Crystal record: MgCdVO4 (Imma)

This crystal was built from Mg2VO4 (I41/amd) by replacing 50% of the Mg by Cd in an ordered pattern.

Structure relaxed by r2SCAN in our DFT code. Also run on that structure: the hybrid HSE06 (VASP). Relaxed separately: PBEsol (our DFT code).

Computing times, on virtual CPUs of a shared AMD EPYC server
Method | k-points | One run
r2SCAN (our DFT code) | 8×8×8 | 2.5 min on 2 CPUs
PBEsol (our DFT code) | 8×8×8 | 2.4 min on 1 CPU
r2SCAN (our DFT code, second run) | 8×8×8 | 1.9 min on 2 CPUs
HSE06 (our DFT code) | 8×8×8 | 2.2 min on 16 CPUs
HSE06 (VASP) | 4×4×4 | not given
One run is the wall time to compute the 14-atom cell from scratch, at fixed geometry with those k-points, plus any analysis of its bands, orbitals and charges, which differs between methods.

Bulk MgCdVO4 was computed with parallel spins. At its relaxed geometry under PBEsol, the lower of two antiparallel starts ends about 40 meV per magnetic atom higher, and no other order was tried.

Band gap (eV): r2SCAN gives 0.00, HSE06 gives 1.88, PBEsol gives 0.00
Formation energy (eV/atom): r2SCAN gives −2.259, PBEsol gives −2.051
Spin moment per atom (μB): r2SCAN gives 0.14, HSE06 gives 0.14, PBEsol gives 0.14
Volume per atom (Å³): r2SCAN gives 11.58, PBEsol gives 11.57
Bulk modulus (GPa): PBEsol gives 148
Shear modulus (GPa): PBEsol gives 57

It has no band gap in r2SCAN. PBEsol+DMFT in the program w2dynamics has no result, as its self-consistent loop didn't settle.

At 0 K, r2SCAN finds no imaginary vibration at the zone centre. Its r2SCAN energy of mixing from Mg2VO4 and Cd2VO4 in the Fd-3m structure is +45 meV/atom.

{"space_group": "Imma (No. 74)", "abc_angstrom": [5.989, 6.175, 8.767], "angles": [90, 90, 90], "sites": [["O", "8i", 0.2492, 0.25, 0.5077], ["O", "8h", 0, 0.0245, 0.7416], ["Mg", "4b", 0, 0, 0.5], ["Cd", "4c", 0.25, 0.25, 0.25], ["V", "4e", 0, 0.75, 0.1288]]}

Mg has 6 O at 2.12 to 2.15 Å; V has 4 O at 1.80 to 1.84 Å; Cd has 6 O at 2.26 Å.